Crystal record: Tl2SeCl2Br4 (I4/m)

The starting structure is a calculated one, made by putting other elements into a structure from the Materials Project or the Crystallography Open Database and relaxing it with the learned potential PET-OMat.

Method
The geometry is from PBEsol (VASP, 450 eV cutoff) under symmetry constraints. Single-point runs followed with the hybrid HSE06 (VASP). Values from the machine-learned potential MACE-MPA-0 follow a separate relaxation.

Computing times, on virtual CPUs of a shared Intel Xeon server
Method | k-points | One run
PBEsol (VASP) | 5×5×5 | 2.5 min on 1 CPU
r2SCAN (VASP) | 5×5×5 | 4.5 min on 1 CPU
HSE06 (VASP) | 3×3×3 | 3.2 min on 12 CPUs
MACE-MPA-0 | n/a | under 1 s on 1 CPU
One run is the wall time to compute the 9-atom cell from scratch, at fixed geometry with those k-points, plus any analysis of its bands, orbitals and charges, which differs between methods.

Spin-orbit coupling is left out of the properties listed below, though the crystal holds Tl. The formation energy's elemental references include the Br2 molecule.

Structure
The crystal is tetragonal (I4/m). Its primitive cell in extended XYZ format, in Å:
9
Lattice="-3.607 3.607 4.9136 3.607 -3.607 4.9136 3.607 3.607 -4.9136" pbc="T T T"
Cl 0 0 2.393
Cl 0 0 7.434
Se 0 0 0
Br 1.747 1.876 0
Br 1.86 1.731 4.914
Br 5.338 1.747 0
Br -1.731 1.86 4.914
Tl 0 3.607 2.457
Tl 3.607 0 2.457

Properties
Property | Method and value
Band gap (eV) | PBEsol gives 1.65, HSE06 gives 2.39
Formation energy (eV/atom) | PBEsol gives −0.653, MACE-MPA-0 gives −0.705
Volume per atom (Å³) | PBEsol gives 28.41, MACE-MPA-0 gives 33.30
Harmonic-mean electron mass (m_e) | PBEsol gives 0.373
Mean electronic permittivity | PBEsol gives 5.95

In PBEsol the gap is indirect; the valence edge is mainly Br p; the conduction edge is mainly Se p and Br p.

Stability
At 0 K, PBEsol finds it unstable, with imaginary vibration at the zone centre (down to 30i cm⁻¹).